MnCrFeO4 (Imma)

The starting structure is that of FeCrAlO4 (Imma), with Fe replaced by Mn, and Al replaced by Fe.

VASP relaxed the atoms and the lattice in PBE+U, with PBE PAW potentials (O, Cr_pv, Mn_pv, Fe_pv), a 520 eV cutoff, Gaussian smearing of 0.05 eV, U = 3.7 eV on Cr d, U = 3.9 eV on Mn d, U = 5.3 eV on Fe d and 5×5×5 k-points along the computed cell's own vectors. r2SCAN was run once at that geometry, with no U, from the same starting spins. Its potential for Cr has the 3p shell in the core. The spins are collinear and spin–orbit coupling is left out, so no moment has an orbital part. An atom's moment is the part within a sphere round it, so the atoms' moments needn't add up to the cell's. In a test, such moments on V to Ni lay typically 0.2 to 0.4 μB from measured ordered moments. In a test, a search of spin orders like the one below ended with antiparallel spins for three in four known antiferromagnets, and with parallel ones for seven in eight ferromagnets.

Computing times, on virtual CPUs of a shared server
Method | k-points | Work | Runs | Total CPU time
PBE+U (VASP) | 5×5×5 | 1 cell of 14 atoms, relaxed | 6 | 74 min
r2SCAN (VASP) | 5×5×5 | 1 cell of 14 atoms, fixed geometry | 1 | 36 min
A total includes any relaxation, mostly from another method's geometry, and further runs for band edges, spin states, other properties or references, whose cells and meshes can differ.

The PBE+U formation energy is against the pure elements, each relaxed by the same method but with no U on Cr, Mn or Fe. It includes the fitted corrections of Wang et al. (2021) that the Materials Project uses: −0.687 eV for each O, −1.999 eV for each Cr, −1.668 eV for each Mn and −2.256 eV for each Fe. In a test on known compounds, such values lay typically 0.05 eV per atom from measured enthalpies, and over 0.18 in one case of ten. It doesn't show whether the crystal is stable against other compounds.

Net spin moment of the 14-atom cell: PBE+U gives 6.00 μB, r2SCAN gives 6.00 μB
Formation energy: PBE+U gives −2.084 eV/atom
Volume: PBE+U gives 11.40 Å³ per atom

In PBE+U the state given has antiparallel spins that don't cancel, and a gap at the computed k-points. Its spins started with sizes of 4 μB on Cr, 5 μB on Mn and 5 μB on Fe. The crystal was first relaxed from a start with parallel spins, and two other patterns of signs were then tried at that geometry. The lower lay 69 meV per atom of Cr, Fe or Mn below the first state, so it was relaxed in its turn and is the one given. The first had parallel spins, with a net moment of 26.00 μB for this cell. An order that wasn't tried may lie lower. The relaxation kept the symmetry of the atoms and their starting spins. Any distortions of under 0.02 Å were then averaged out.

The crystal is orthorhombic, Imma (No. 74), with a = 6.068 Å, b = 6.105 Å, c = 8.619 Å. These and the sites are of the conventional cell, and the computed one has 14 atoms.

Element | Site | Position | Spin moment in PBE+U (μB) | Spin moment in r2SCAN (μB)
O | 8i | 0.2226, 1/4, 0.0126 | 0.04 | 0.07
O | 8h | 0, 0.0247, 0.2359 | 0.14 | 0.17
Cr | 4a | 0, 0, 0 | 2.92 | 2.84
Mn | 4e | 0, 1/4, 0.6277 | −4.52 | −4.36
Fe | 4c | 1/4, 1/4, 1/4 | 4.28 | 4.10